Relaxed structures: Ba3SrSi8

In Ba3SrSi8, every Sr atom was replaced by Mg, Ca, La or Eu. Each began in the structure of Ba3SrSi8, and the atoms and the lattice relaxed within its symmetry.

Ba3LaSi8 (Cmmm), held on the lattice of Ba3SrSi8, relaxed in PBEsol (VASP):
{"group": "Cmmm", "cell": {"a": 8.323, "b": 9.832, "c": 7.016}, "sites": [["Ba", "2a", 0, 0, 0], ["Ba", "4h", 0.2466, 0, 0.5], ["La", "2b", 0, 0.5, 0], ["Si", "8m", 0.25, 0.25, 0.1666], ["Si", "8n", 0, 0.2592, 0.3281]]}
